W4IrRhAl6 (P-3m1)

W4IrRhAl6 was built from Nb2IrAl3 (P63/mmc) by replacing 50% of the Ir by Rh in an ordered pattern, then replacing Nb by W.

The geometry is from r2SCAN (VASP, 450 eV cutoff) under symmetry constraints. Values from PBEsol (GPAW) and the machine-learned potential PET-OMAD-S follow a separate relaxation.

Computing times, on virtual CPUs of a shared Intel Xeon server
Method | k-points | One run
r2SCAN (VASP) | 8×8×4 | not given
r2SCAN (GPAW) | 8×8×4 | 15 min on 8 CPUs
PBEsol (GPAW) | 8×8×4 | 2.1 min on 6 CPUs
MS2 (VASP) | 8×8×4 | not given
PET-OMAD-S | n/a | under 1 s on 1 CPU
PBEsol+DMFT (w2dynamics) | 8×8×4 | not given
One run is the wall time to compute the 12-atom cell from scratch, at fixed geometry with those k-points, plus any analysis of its bands, orbitals and charges, which differs between methods. DMFT's k-points and times are for primitive cells, which can have fewer atoms, and one run covers its bands and all the iterations of its loop.

The density of states is a broadened average over interpolated bands, and can be 20% or more from the value at the Fermi level itself.

data_W4IrRhAl6
_symmetry_space_group_name_H-M 'P-3m1'
_symmetry_Int_Tables_number 164
_cell_length_a 5.064
_cell_length_b 5.064
_cell_length_c 7.75
_cell_angle_alpha 90
_cell_angle_beta 90
_cell_angle_gamma 120
loop_
_atom_site_label
_atom_site_fract_x
_atom_site_fract_y
_atom_site_fract_z
Al1 0.3423 0.1712 0.2481
W1 0.3333 0.6667 0.0745
W2 0.3333 0.6667 0.4255
Rh1 0 0 0
Ir1 0 0 0.5

Formation energy (eV/atom): r2SCAN gives −0.385, PBEsol gives −0.303, PET-OMAD-S gives −0.320
Volume per atom (Å³): r2SCAN gives 14.34, PBEsol gives 14.29, PET-OMAD-S gives 14.25
Bulk modulus (GPa): PET-OMAD-S gives 211
Density of states within 0.4 eV of E_F (states/eV per atom): r2SCAN gives 0.39, PBEsol gives 0.42

It has no band gap in r2SCAN. Dynamical mean-field theory (PBEsol+DMFT in w2dynamics; U = 4.5 eV and J = 0.67 eV on Rh d) describes the paramagnet at 600 K. Such results depend on U and J. The paramagnet is a Fermi liquid. It has a mass enhancement of 1.0 and no large unscreened d moment.

At 0 K, PET-OMAD-S finds no imaginary vibration in a supercell of 48 atoms.